Computed properties of TiWCo2Si4 (P2/m)

This crystal was built from TiWNi2Si4 (Pm; itself made from TiSi by substitution) by replacing Ni by Co.

Structure relaxed by r2SCAN in the program VASP. Relaxed separately: PBEsol (VASP) and the machine-learned potential PET-OMat-S.

Computing times, on virtual CPUs of a shared Intel Xeon server
Method | k-points | One run
r2SCAN (VASP) | 8×11×5 | 5.4 min on 12 CPUs
PBEsol (VASP) | 8×11×5 | 4.4 min on 4 CPUs
mBEEF (VASP) | 8×11×5 | 10 min on 6 CPUs
PET-OMat-S | n/a | under 1 s on 1 CPU
One run is the wall time to compute the 8-atom cell from scratch, at fixed geometry with those k-points, plus any analysis of its bands, orbitals and charges, which differs between methods.

The cell's proportions changed by 35% as it relaxed. r2SCAN tends to overstate a metal's moments. The density of states is a broadened average over interpolated bands, and can be 20% or more from the value at the Fermi level itself. The spins were started parallel, and another order may lie lower.

Property | r2SCAN | PBEsol | PET-OMat-S
Formation energy (eV/atom) | −0.264 | −0.435 | −0.324
Spin moment per atom (μB) | 0.14 | 0.00 | n/a
Volume per atom (Å³) | 12.98 | 12.81 | 13.20
Bulk modulus (GPa) | n/a | n/a | 169
Density of states at E_F (states/eV per atom) | 0.50 | 0.61 | n/a

It has no band gap in r2SCAN, and the states at the Fermi level are mainly Co d, Ti d and W d.

At 0 K, PET-OMat-S finds no imaginary vibration in a supercell of 64 atoms.

data_TiWCo2Si4
_symmetry_space_group_name_H-M 'P2/m'
_symmetry_Int_Tables_number 10
_cell_length_a 5.081
_cell_length_b 2.845
_cell_length_c 7.182
_cell_angle_alpha 90
_cell_angle_beta 90.01
_cell_angle_gamma 90
loop_
_atom_site_label
_atom_site_fract_x
_atom_site_fract_y
_atom_site_fract_z
Si1 0.7106 0.5 0.2525
Si2 0.1409 0 0.249
Ti1 0.5 0 0
Co1 0 0.5 0.5
Co2 0 0.5 0
W1 0.5 0 0.5